ZnCd5S2SeTe3 (Cm)

This crystal was modelled from Cd6S2SeTe3 (Cm; itself made from CdS by substitution) by replacing 16.7% of the Cd by Zn in an ordered pattern.

Method
We optimised the atoms and lattice with plane-wave HSE06 in VASP, keeping the symmetry. For comparison we relaxed it with r2SCAN (VASP).

Computing times, on virtual CPUs of a shared AMD EPYC server
Method | k-points | One run
HSE06 (VASP) | 3×3×1 | not given
r2SCAN (VASP) | 6×6×2 | not given
rSCAN (GPAW) | 6×6×2 | 25 min on 8 CPUs
OFR2 (VASP) | 6×6×2 | not given
revPBE0 (VASP) | 3×3×1 | not given
G0W0@r2SCAN (VASP) | 3×3×1 | not given
One run is the wall time to compute the 12-atom cell from scratch, at fixed geometry with those k-points, plus any analysis of its bands, orbitals and charges, which differs between methods. Semilocal runs correct the energies, forces and stresses of HSE06 (VASP) for a coarse k-mesh, and a single run's time leaves them out.

Spin-orbit coupling is left out of the properties listed below, though the crystal holds Te. The formation energy's elemental references include the S8 molecule. The HSE06 k-mesh is coarse, which can put its gap about 0.1 eV off.

Structure
data_ZnCd5S2SeTe3
_symmetry_space_group_name_H-M 'Cm'
_symmetry_Int_Tables_number 8
_cell_length_a 14.559
_cell_length_b 4.388
_cell_length_c 12.357
_cell_angle_alpha 90
_cell_angle_beta 115.41
_cell_angle_gamma 90
loop_
_atom_site_label
_atom_site_fract_x
_atom_site_fract_y
_atom_site_fract_z
S1 0.8394 0 0.7892
S2 0.1719 0 0.4717
Se1 0.5027 0 0.6269
Zn1 0.983 0 0.9787
Cd1 0.6774 0 0.8231
Cd2 0.3378 0 0.6713
Cd3 0.0145 0 0.5131
Cd4 0.6616 0 0.3511
Cd5 0.3274 0 0.1625
Te1 0.4973 0 0.1112
Te2 0.1535 0 0.9476
Te3 0.8336 0 0.3036

Stability
At 0 K, the machine-learned potential PET-OMat-S finds no imaginary vibration in a supercell of 48 atoms. Its HSE06 energy of mixing from Cd6S2SeTe3 and Zn6S2SeTe3 in the Cm structure is +8 meV/atom.

Properties
Property | HSE06 | r2SCAN
Band gap (eV) | 1.25 | 0.80
Formation energy (eV/atom) | −0.645 | −0.646
Volume per atom (Å³) | 29.71 | 29.58

In HSE06 the gap is direct; the valence edge is mainly Te p. revPBE0 typically makes a semiconductor's gap 0.6 eV too wide. The hybrid revPBE0 in the program VASP disagrees on the band gap, giving 1.99 eV. Local-orbital PBEsol in the program GPAW disagrees on the band gap, giving 0.30 eV.